Relaxed structures: InAl3PAs3

Hydrostatic pressure was applied to InAl3PAs3. The atoms and the lattice relaxed at each pressure.

InAl3PAs3 (Pmm2), relaxed in LDA (GPAW):
{"group": "Pmm2", "cell": {"a": 4.017, "b": 4.017, "c": 11.334}, "sites": [["Al", "1a", 0, 0, 0.0065], ["Al", "1d", 0.5, 0.5, 0.2354], ["Al", "1d", 0.5, 0.5, 0.7605], ["As", "1b", 0, 0.5, 0.3564], ["As", "1b", 0, 0.5, 0.8835], ["As", "1c", 0.5, 0, 0.6392], ["In", "1a", 0, 0, 0.4976], ["P", "1c", 0.5, 0, 0.1209]]}

InAl3PAs3 (Pmm2), at 2 GPa, relaxed in r2SCAN (our DFT code):
{"group": "Pmm2", "cell": {"a": 4.016, "b": 4.016, "c": 11.371}, "sites": [["Al", "1a", 0, 0, 0.9937], ["Al", "1d", 0.5, 0.5, 0.2388], ["Al", "1d", 0.5, 0.5, 0.7652], ["As", "1b", 0, 0.5, 0.3594], ["As", "1c", 0.5, 0, 0.1162], ["As", "1c", 0.5, 0, 0.6449], ["In", "1a", 0, 0, 0.5023], ["P", "1b", 0, 0.5, 0.8795]]}

InAl3PAs3 (Pmm2), at 2 GPa, relaxed in PBEsol (our DFT code):
{"group": "Pmm2", "cell": {"a": 4.013, "b": 4.013, "c": 11.324}, "sites": [["Al", "1a", 0, 0, 0.9933], ["Al", "1d", 0.5, 0.5, 0.2389], ["Al", "1d", 0.5, 0.5, 0.7654], ["As", "1b", 0, 0.5, 0.3598], ["As", "1c", 0.5, 0, 0.116], ["As", "1c", 0.5, 0, 0.6447], ["In", "1a", 0, 0, 0.5024], ["P", "1b", 0, 0.5, 0.8794]]}

InAl3PAs3 (Pmm2), at 2 GPa, relaxed in LDA (GPAW):
{"group": "Pmm2", "cell": {"a": 3.984, "b": 3.985, "c": 11.233}, "sites": [["Al", "1a", 0, 0, 0.0066], ["Al", "1d", 0.5, 0.5, 0.2352], ["Al", "1d", 0.5, 0.5, 0.7606], ["As", "1b", 0, 0.5, 0.3561], ["As", "1b", 0, 0.5, 0.8836], ["As", "1c", 0.5, 0, 0.6394], ["In", "1a", 0, 0, 0.4976], ["P", "1c", 0.5, 0, 0.1209]]}

InAl3PAs3 (Pmm2), at 2 GPa, relaxed in r2SCAN+D3(BJ)-ATM (our DFT code):
{"group": "Pmm2", "cell": {"a": 4.003, "b": 4.003, "c": 11.331}, "sites": [["Al", "1a", 0, 0, 0.9937], ["Al", "1d", 0.5, 0.5, 0.2387], ["Al", "1d", 0.5, 0.5, 0.7653], ["As", "1b", 0, 0.5, 0.3593], ["As", "1c", 0.5, 0, 0.1161], ["As", "1c", 0.5, 0, 0.645], ["In", "1a", 0, 0, 0.5023], ["P", "1b", 0, 0.5, 0.8796]]}

InAl3PAs3 (Pmm2), at 4 GPa, relaxed in r2SCAN (our DFT code):
{"group": "Pmm2", "cell": {"a": 3.986, "b": 3.986, "c": 11.28}, "sites": [["Al", "1a", 0, 0, 0.9937], ["Al", "1d", 0.5, 0.5, 0.2387], ["Al", "1d", 0.5, 0.5, 0.7654], ["As", "1b", 0, 0.5, 0.3592], ["As", "1c", 0.5, 0, 0.1161], ["As", "1c", 0.5, 0, 0.6451], ["In", "1a", 0, 0, 0.5023], ["P", "1b", 0, 0.5, 0.8796]]}

InAl3PAs3 (Pmm2), at 4 GPa, relaxed in PBEsol (our DFT code):
{"group": "Pmm2", "cell": {"a": 3.982, "b": 3.982, "c": 11.227}, "sites": [["Al", "1a", 0, 0, 0.9933], ["Al", "1d", 0.5, 0.5, 0.2388], ["Al", "1d", 0.5, 0.5, 0.7655], ["As", "1b", 0, 0.5, 0.3597], ["As", "1c", 0.5, 0, 0.116], ["As", "1c", 0.5, 0, 0.6449], ["In", "1a", 0, 0, 0.5024], ["P", "1b", 0, 0.5, 0.8794]]}

InAl3PAs3 (Pmm2), at 4 GPa, relaxed in LDA (GPAW):
{"group": "Pmm2", "cell": {"a": 3.956, "b": 3.956, "c": 11.142}, "sites": [["Al", "1a", 0, 0, 0.9934], ["Al", "1d", 0.5, 0.5, 0.2393], ["Al", "1d", 0.5, 0.5, 0.7649], ["As", "1b", 0, 0.5, 0.3604], ["As", "1c", 0.5, 0, 0.1163], ["As", "1c", 0.5, 0, 0.6441], ["In", "1a", 0, 0, 0.5024], ["P", "1b", 0, 0.5, 0.8791]]}

InAl3PAs3 (Pmm2), at 4 GPa, relaxed in r2SCAN+D3(BJ)-ATM (our DFT code):
{"group": "Pmm2", "cell": {"a": 3.974, "b": 3.974, "c": 11.242}, "sites": [["Al", "1a", 0, 0, 0.9936], ["Al", "1d", 0.5, 0.5, 0.2386], ["Al", "1d", 0.5, 0.5, 0.7655], ["As", "1b", 0, 0.5, 0.3591], ["As", "1c", 0.5, 0, 0.1161], ["As", "1c", 0.5, 0, 0.6452], ["In", "1a", 0, 0, 0.5023], ["P", "1b", 0, 0.5, 0.8796]]}

InAl3PAs3 (Pmm2), at 8 GPa, relaxed in r2SCAN (our DFT code):
{"group": "Pmm2", "cell": {"a": 3.935, "b": 3.935, "c": 11.12}, "sites": [["Al", "1a", 0, 0, 0.9936], ["Al", "1d", 0.5, 0.5, 0.2385], ["Al", "1d", 0.5, 0.5, 0.7656], ["As", "1b", 0, 0.5, 0.3589], ["As", "1c", 0.5, 0, 0.116], ["As", "1c", 0.5, 0, 0.6454], ["In", "1a", 0, 0, 0.5023], ["P", "1b", 0, 0.5, 0.8796]]}

InAl3PAs3 (Pmm2), at 8 GPa, relaxed in PBEsol (our DFT code):
{"group": "Pmm2", "cell": {"a": 3.93, "b": 3.93, "c": 11.056}, "sites": [["Al", "1a", 0, 0, 0.0068], ["Al", "1d", 0.5, 0.5, 0.2342], ["Al", "1d", 0.5, 0.5, 0.7614], ["As", "1b", 0, 0.5, 0.3547], ["As", "1b", 0, 0.5, 0.8841], ["As", "1c", 0.5, 0, 0.6407], ["In", "1a", 0, 0, 0.4976], ["P", "1c", 0.5, 0, 0.1205]]}

InAl3PAs3 (Pmm2), at 8 GPa, relaxed in LDA (GPAW):
{"group": "Pmm2", "cell": {"a": 3.906, "b": 3.906, "c": 10.979}, "sites": [["Al", "1a", 0, 0, 0.0068], ["Al", "1d", 0.5, 0.5, 0.2347], ["Al", "1d", 0.5, 0.5, 0.7609], ["As", "1b", 0, 0.5, 0.3555], ["As", "1b", 0, 0.5, 0.8838], ["As", "1c", 0.5, 0, 0.6399], ["In", "1a", 0, 0, 0.4976], ["P", "1c", 0.5, 0, 0.1208]]}

InAl3PAs3 (Pmm2), at 8 GPa, relaxed in r2SCAN+D3(BJ)-ATM (our DFT code):
{"group": "Pmm2", "cell": {"a": 3.924, "b": 3.924, "c": 11.085}, "sites": [["Al", "1a", 0, 0, 0.9936], ["Al", "1d", 0.5, 0.5, 0.2384], ["Al", "1d", 0.5, 0.5, 0.7657], ["As", "1b", 0, 0.5, 0.3588], ["As", "1c", 0.5, 0, 0.116], ["As", "1c", 0.5, 0, 0.6455], ["In", "1a", 0, 0, 0.5023], ["P", "1b", 0, 0.5, 0.8797]]}
